Trigonal TaCrCN from first principles

This crystal was modelled from TaNbCN (R3m) by replacing Nb by Ti, then replacing Ti by Cr.

We optimised the atoms and lattice with plane-wave PBEsol in Quantum ESPRESSO, keeping the symmetry. We then ran SCAN (VASP) on the result. For comparison we relaxed it with the machine-learned potential SevenNet-l3i5.

Computing times, on virtual CPUs of a shared server
Method | k-points | One run
PBEsol (Quantum ESPRESSO) | 15×15×15 | 2.1 min on 16 CPUs
AM05 (VASP) | 15×15×15 | not given
SCAN (VASP) | 15×15×15 | not given
SevenNet-l3i5 | n/a | under 1 s on 1 CPU
One run is the wall time to compute the 4-atom cell from scratch, at fixed geometry with those k-points, plus any analysis of its bands, orbitals and charges, which differs between methods.

The density of states is a broadened average over interpolated bands, and can be 20% or more from the value at the Fermi level itself. The orbitals' densities at the program's own Fermi level add up to more than the PBEsol density of states. Two such values in three are over 10% too low, and some by half. The formation energy's elemental references include diamond-cubic C. The Fermi velocity is from interpolated bands, which at times puts it 10 to 20% too low. Bulk TaCrCN was computed with parallel spins. At its relaxed geometry under PBEsol, one antiparallel start ends about 205 meV per magnetic atom higher, and no other order was tried.

data_TaCrCN
_symmetry_space_group_name_H-M 'R3m'
_symmetry_Int_Tables_number 160
_cell_length_a 3.064
_cell_length_b 3.064
_cell_length_c 14.443
_cell_angle_alpha 90
_cell_angle_beta 90
_cell_angle_gamma 120
loop_
_atom_site_label
_atom_site_fract_x
_atom_site_fract_y
_atom_site_fract_z
C1 0 0 0.0079
N1 0 0 0.5002
Cr1 0 0 0.7393
Ta1 0 0 0.2527

Property | PBEsol | SevenNet-l3i5 | SCAN
Formation energy (eV/atom) | −0.631 | −0.449 | n/a
Spin moment per atom (μB) | 0.49 | n/a | 0.50
Volume per atom (Å³) | 9.79 | 10.08 | n/a
Density of states at E_F (states/eV per atom) | 0.27 | n/a | 0.16
Mean Fermi velocity (10⁵ m/s) | 4.4 | n/a | 6.1

It has no band gap in PBEsol. In VASP, PBEsol gives a density of states at E_F of 0.34 states/eV per atom and a mean Fermi velocity of 3.8 × 10⁵ m/s.

At 0 K, SevenNet-l3i5 finds it unstable, with imaginary vibration at the zone centre (down to 90i cm⁻¹).